Relaxed structures: RhSnS

In RhSnS, every Sn atom was replaced by Si, Ge or Pb. Each began in the structure of RhSnS, and the atoms and the lattice relaxed within its symmetry.

RhSnS (P21/c), relaxed in LDA (GPAW):
{"group": "P2_1/c", "cell": {"a": 6.154, "b": 6.118, "c": 6.174, "beta": 112.16}, "sites": [["Rh", "4e", 0.2011, 0.515, 0.6947], ["S", "4e", 0.1505, 0.6323, 0.3186], ["Sn", "4e", 0.3519, 0.1336, 0.6281]]}

RhSnS (P21/c), relaxed in SCAN (VASP):
{"group": "P2_1/c", "cell": {"a": 6.201, "b": 6.175, "c": 6.234, "beta": 111.9}, "sites": [["Rh", "4e", 0.2034, 0.5114, 0.6948], ["S", "4e", 0.1495, 0.6323, 0.3187], ["Sn", "4e", 0.3529, 0.1328, 0.626]]}

RhSiS (P21/c), relaxed in SCAN (VASP):
{"group": "P2_1/c", "cell": {"a": 5.768, "b": 5.843, "c": 5.829, "beta": 109.8}, "sites": [["Rh", "4e", 0.2256, 0.0036, 0.2012], ["S", "4e", 0.1651, 0.6184, 0.3029], ["Si", "4e", 0.3565, 0.125, 0.6208]]}

RhGeS (P21/c), relaxed in PBEsol (VASP):
{"group": "P2_1/c", "cell": {"a": 5.894, "b": 5.922, "c": 5.949, "beta": 111.32}, "sites": [["Ge", "4e", 0.3531, 0.132, 0.6244], ["Rh", "4e", 0.2142, 0.506, 0.6992], ["S", "4e", 0.1598, 0.6252, 0.3109]]}

RhGeS (P21/c), relaxed in SCAN (VASP):
{"group": "P2_1/c", "cell": {"a": 5.909, "b": 5.934, "c": 5.964, "beta": 111.14}, "sites": [["Ge", "4e", 0.3544, 0.1318, 0.6235], ["Rh", "4e", 0.2175, 0.503, 0.7008], ["S", "4e", 0.1596, 0.6243, 0.3115]]}

RhPbS (P21/c), relaxed in PBEsol (VASP):
{"group": "P2_1/c", "cell": {"a": 6.359, "b": 6.251, "c": 6.365, "beta": 112.89}, "sites": [["Pb", "4e", 0.3511, 0.138, 0.6305], ["Rh", "4e", 0.1903, 0.5238, 0.6933], ["S", "4e", 0.1478, 0.6364, 0.3281]]}

RhPbS (P21/c), relaxed in LDA (GPAW):
{"group": "P2_1/c", "cell": {"a": 6.31, "b": 6.208, "c": 6.31, "beta": 112.91}, "sites": [["Pb", "4e", 0.3515, 0.138, 0.6309], ["Rh", "4e", 0.1919, 0.5228, 0.6942], ["S", "4e", 0.1482, 0.6359, 0.3268]]}

RhPbS (P21/c), relaxed in SCAN (VASP):
{"group": "P2_1/c", "cell": {"a": 6.365, "b": 6.269, "c": 6.39, "beta": 112.93}, "sites": [["Pb", "4e", 0.3517, 0.1395, 0.6272], ["Rh", "4e", 0.1936, 0.5206, 0.6946], ["S", "4e", 0.1481, 0.6353, 0.3282]]}

RhGeS (P21/c), held on the lattice of RhSnS, relaxed in r2SCAN (VASP):
{"group": "P2_1/c", "cell": {"a": 6.236, "b": 6.21, "c": 6.264, "beta": 111.85}, "sites": [["Ge", "4e", 0.3523, 0.1301, 0.6278], ["Rh", "4e", 0.2166, 0.5023, 0.7039], ["S", "4e", 0.1562, 0.6223, 0.3183]]}

RhGeS (P21/c), held on the lattice of RhSnS, relaxed in PBEsol (VASP):
{"group": "P2_1/c", "cell": {"a": 6.196, "b": 6.159, "c": 6.215, "beta": 112.1}, "sites": [["Ge", "4e", 0.3533, 0.1317, 0.6266], ["Rh", "4e", 0.213, 0.5054, 0.7016], ["S", "4e", 0.1554, 0.6249, 0.3177]]}

RhGeS (P21/c), held on the lattice of RhSnS, relaxed in SCAN (VASP):
{"group": "P2_1/c", "cell": {"a": 6.2, "b": 6.175, "c": 6.231, "beta": 111.88}, "sites": [["Ge", "4e", 0.3543, 0.1324, 0.6254], ["Rh", "4e", 0.2179, 0.501, 0.7035], ["S", "4e", 0.1552, 0.6221, 0.3175]]}
